Monoclinic TaV3P4 from first principles

This crystal was derived from TaNb3P4 (Cm; itself made from NbP by substitution) by replacing Nb by V.

How was it computed?
We optimised the atoms and lattice with plane-wave PBEsol in VASP, keeping the symmetry. For comparison we relaxed it with the machine-learned potential SevenNet-l3i5.

Computing times, on virtual CPUs of a shared server
Method | k-points | One run
PBEsol (VASP) | 12×12×6 | 3.2 min on 8 CPUs
SevenNet-l3i5 | n/a | under 1 s on 1 CPU
One run is the wall time to compute the 8-atom cell from scratch, at fixed geometry with those k-points, plus any analysis of its bands, orbitals and charges, which differs between methods.

The density of states is a broadened average over interpolated bands, and can be 20% or more from the value at the Fermi level itself. The formation energy's elemental references include orthorhombic P.

Where are the atoms?
The crystal is monoclinic (Cm). Its primitive cell in POSCAR format:
TaV3P4
1.0
0 -3.2089 0
-5.5786 1.6044 0.0182
1.7705 0 -6.0739
P V Ta
4 3 1
Direct
0.9156 0.8312 0.9589
0.6639 0.3279 0.0722
0.9272 0.8545 0.4623
0.6641 0.3281 0.5921
0.4975 0.995 0.752
0.2495 0.499 0.8749
0.5003 0.0005 0.2467
0.2514 0.5029 0.3756

What does the calculation predict?
Method | Formation energy (eV/atom) | Volume per atom (Å³) | Bulk modulus (GPa) | Density of states within 0.4 eV of E_F (states/eV per atom)
PBEsol | −0.928 | 13.58 | n/a | 0.35
SevenNet-l3i5 | −0.825 | 14.27 | 181 | n/a

It has no band gap in PBEsol, and the states at the Fermi level are mainly V d.

What is known of its stability?
At 0 K, SevenNet-l3i5 finds no imaginary vibration in a supercell of 16 atoms.